Relaxed structures: Al3NP2

In Al3NP2, one N atom in 9 was replaced by C, O or Ge. All runs used one cell of 54 atoms, in which the atoms and the lattice relaxed.

Al3NP2 (Imm2), relaxed in r2SCAN:
{"group": "Imm2", "cell": {"a": 3.595, "b": 10.921, "c": 5.047}, "sites": [["Al", "2a", 0, 0, 0.9411], ["Al", "4d", 0, 0.3565, 0.0339], ["N", "2b", 0, 0.5, 0.2491], ["P", "4d", 0, 0.163, 0.246]]}

Al3NP2 (Imm2), relaxed in r2SCAN+D3(BJ):
{"group": "Imm2", "cell": {"a": 3.58, "b": 10.883, "c": 5.024}, "sites": [["Al", "2a", 0, 0, 0.9406], ["Al", "4d", 0, 0.3565, 0.0341], ["N", "2b", 0, 0.5, 0.2497], ["P", "4d", 0, 0.163, 0.2457]]}

C substituting for N in Al3NP2 (Imm2), 1 in 9, relaxed in r2SCAN:
{"group": "Imm2", "cell": {"a": 10.658, "b": 10.931, "c": 15.35}, "sites": [["Al", "2b", 0, 0.5, 0.0193], ["Al", "2b", 0, 0.5, 0.3521], ["Al", "2b", 0, 0.5, 0.6871], ["Al", "4c", 0.1646, 0, 0.1863], ["Al", "4c", 0.1668, 0, 0.8527], ["Al", "4c", 0.167, 0, 0.5193], ["Al", "4d", 0, 0.1428, 0.3212], ["Al", "4d", 0, 0.1434, 0.9885], ["Al", "4d", 0, 0.1438, 0.6547], ["Al", "8e", 0.1658, 0.3561, 0.1546], ["Al", "8e", 0.1669, 0.3565, 0.4879], ["Al", "8e", 0.1678, 0.3574, 0.8215], ["C", "2a", 0, 0, 0.2483], ["N", "2a", 0, 0, 0.5842], ["N", "2a", 0, 0, 0.917], ["N", "4c", 0.1646, 0.5, 0.7506], ["N", "4c", 0.1663, 0.5, 0.0839], ["N", "4c", 0.1666, 0.5, 0.4169], ["P", "4d", 0, 0.3366, 0.9184], ["P", "4d", 0, 0.3375, 0.5854], ["P", "4d", 0, 0.3376, 0.2525], ["P", "8e", 0.1665, 0.1643, 0.4198], ["P", "8e", 0.167, 0.1635, 0.7519], ["P", "8e", 0.1679, 0.1631, 0.0845]]}

C substituting for N in Al3NP2 (Imm2), 1 in 9, relaxed in PBEsol:
{"group": "Imm2", "cell": {"a": 10.63, "b": 10.931, "c": 15.327}, "sites": [["Al", "2b", 0, 0.5, 0.0195], ["Al", "2b", 0, 0.5, 0.3523], ["Al", "2b", 0, 0.5, 0.6875], ["Al", "4c", 0.1653, 0, 0.1867], ["Al", "4c", 0.1668, 0, 0.8532], ["Al", "4c", 0.167, 0, 0.5198], ["Al", "4d", 0, 0.1425, 0.321], ["Al", "4d", 0, 0.1432, 0.9884], ["Al", "4d", 0, 0.1436, 0.6546], ["Al", "8e", 0.1658, 0.3562, 0.1543], ["Al", "8e", 0.1668, 0.3567, 0.4877], ["Al", "8e", 0.168, 0.3575, 0.8214], ["C", "2a", 0, 0, 0.2477], ["N", "2a", 0, 0, 0.5838], ["N", "2a", 0, 0, 0.9165], ["N", "4c", 0.1649, 0.5, 0.7501], ["N", "4c", 0.1663, 0.5, 0.0833], ["N", "4c", 0.1665, 0.5, 0.4164], ["P", "4d", 0, 0.3365, 0.9185], ["P", "4d", 0, 0.3374, 0.2528], ["P", "4d", 0, 0.3375, 0.5858], ["P", "8e", 0.1663, 0.1644, 0.4201], ["P", "8e", 0.1671, 0.1635, 0.7522], ["P", "8e", 0.168, 0.1631, 0.0848]]}

C substituting for N in Al3NP2 (Imm2), 1 in 9, relaxed in r2SCAN+D3(BJ):
{"group": "Imm2", "cell": {"a": 10.608, "b": 10.892, "c": 15.29}, "sites": [["Al", "2b", 0, 0.5, 0.0193], ["Al", "2b", 0, 0.5, 0.3522], ["Al", "2b", 0, 0.5, 0.6872], ["Al", "4c", 0.1649, 0, 0.1864], ["Al", "4c", 0.1667, 0, 0.8528], ["Al", "4c", 0.167, 0, 0.5194], ["Al", "4d", 0, 0.1428, 0.3211], ["Al", "4d", 0, 0.1435, 0.9885], ["Al", "4d", 0, 0.1439, 0.6547], ["Al", "8e", 0.1658, 0.356, 0.1545], ["Al", "8e", 0.1668, 0.3565, 0.4878], ["Al", "8e", 0.1678, 0.3573, 0.8215], ["C", "2a", 0, 0, 0.2481], ["N", "2a", 0, 0, 0.5841], ["N", "2a", 0, 0, 0.9169], ["N", "4c", 0.1646, 0.5, 0.7504], ["N", "4c", 0.1663, 0.5, 0.0837], ["N", "4c", 0.1666, 0.5, 0.4167], ["P", "4d", 0, 0.3366, 0.9185], ["P", "4d", 0, 0.3375, 0.5855], ["P", "4d", 0, 0.3376, 0.2526], ["P", "8e", 0.1664, 0.1643, 0.4199], ["P", "8e", 0.167, 0.1634, 0.752], ["P", "8e", 0.1679, 0.1631, 0.0846]]}

Ge substituting for N in Al3NP2 (Imm2), 1 in 9, spin-polarized, relaxed in r2SCAN:
{"group": "Imm2", "cell": {"a": 10.929, "b": 11.003, "c": 15.269}, "sites": [["Al", "2b", 0, 0.5, 0.0211], ["Al", "2b", 0, 0.5, 0.3525], ["Al", "2b", 0, 0.5, 0.6856], ["Al", "4c", 0.1655, 0, 0.5206], ["Al", "4c", 0.1664, 0, 0.853], ["Al", "4c", 0.2033, 0, 0.1773], ["Al", "4d", 0, 0.1415, 0.9906], ["Al", "4d", 0, 0.1444, 0.6555], ["Al", "4d", 0, 0.1697, 0.3322], ["Al", "8e", 0.1643, 0.3563, 0.824], ["Al", "8e", 0.1665, 0.3564, 0.4873], ["Al", "8e", 0.169, 0.3564, 0.1553], ["Ge", "2a", 0, 0, 0.2385], ["N", "2a", 0, 0, 0.5848], ["N", "2a", 0, 0, 0.9177], ["N", "4c", 0.1533, 0.5, 0.7518], ["N", "4c", 0.1661, 0.5, 0.4163], ["N", "4c", 0.1687, 0.5, 0.0844], ["P", "4d", 0, 0.336, 0.9208], ["P", "4d", 0, 0.3374, 0.583], ["P", "4d", 0, 0.3455, 0.2484], ["P", "8e", 0.1659, 0.1638, 0.7516], ["P", "8e", 0.1703, 0.1644, 0.0818], ["P", "8e", 0.1708, 0.1639, 0.4205]]}

Ge substituting for N in Al3NP2 (Imm2), 1 in 9, spin-polarized, relaxed in PBEsol:
{"group": "Imm2", "cell": {"a": 10.923, "b": 11.017, "c": 15.191}, "sites": [["Al", "2b", 0, 0.5, 0.0224], ["Al", "2b", 0, 0.5, 0.3528], ["Al", "2b", 0, 0.5, 0.6857], ["Al", "4c", 0.1651, 0, 0.5212], ["Al", "4c", 0.1663, 0, 0.8537], ["Al", "4c", 0.2052, 0, 0.1773], ["Al", "4d", 0, 0.141, 0.9908], ["Al", "4d", 0, 0.1443, 0.6554], ["Al", "4d", 0, 0.1692, 0.3304], ["Al", "8e", 0.1641, 0.3565, 0.8245], ["Al", "8e", 0.1663, 0.3564, 0.4866], ["Al", "8e", 0.1694, 0.3566, 0.1551], ["Ge", "2a", 0, 0, 0.2357], ["N", "2a", 0, 0, 0.5845], ["N", "2a", 0, 0, 0.9174], ["N", "4c", 0.1523, 0.5, 0.7522], ["N", "4c", 0.1662, 0.5, 0.4156], ["N", "4c", 0.1692, 0.5, 0.0838], ["P", "4d", 0, 0.3356, 0.922], ["P", "4d", 0, 0.3374, 0.5831], ["P", "4d", 0, 0.3461, 0.2482], ["P", "8e", 0.1657, 0.1641, 0.7522], ["P", "8e", 0.1702, 0.1636, 0.4205], ["P", "8e", 0.1705, 0.1646, 0.0821]]}

Ge substituting for N in Al3NP2 (Imm2), 1 in 9, spin-polarized, relaxed in r2SCAN+D3(BJ):
{"group": "Imm2", "cell": {"a": 10.884, "b": 10.962, "c": 15.203}, "sites": [["Al", "2b", 0, 0.5, 0.0214], ["Al", "2b", 0, 0.5, 0.3526], ["Al", "2b", 0, 0.5, 0.6856], ["Al", "4c", 0.1654, 0, 0.5208], ["Al", "4c", 0.1664, 0, 0.8531], ["Al", "4c", 0.2035, 0, 0.1772], ["Al", "4d", 0, 0.1415, 0.9905], ["Al", "4d", 0, 0.1445, 0.6555], ["Al", "4d", 0, 0.1695, 0.332], ["Al", "8e", 0.1643, 0.3563, 0.824], ["Al", "8e", 0.1664, 0.3563, 0.4871], ["Al", "8e", 0.1691, 0.3563, 0.1552], ["Ge", "2a", 0, 0, 0.2379], ["N", "2a", 0, 0, 0.5848], ["N", "2a", 0, 0, 0.9176], ["N", "4c", 0.1531, 0.5, 0.7518], ["N", "4c", 0.1661, 0.5, 0.4161], ["N", "4c", 0.1687, 0.5, 0.0842], ["P", "4d", 0, 0.336, 0.921], ["P", "4d", 0, 0.3374, 0.5831], ["P", "4d", 0, 0.3455, 0.2484], ["P", "8e", 0.1659, 0.1639, 0.7518], ["P", "8e", 0.1703, 0.1645, 0.0818], ["P", "8e", 0.1707, 0.1637, 0.4206]]}
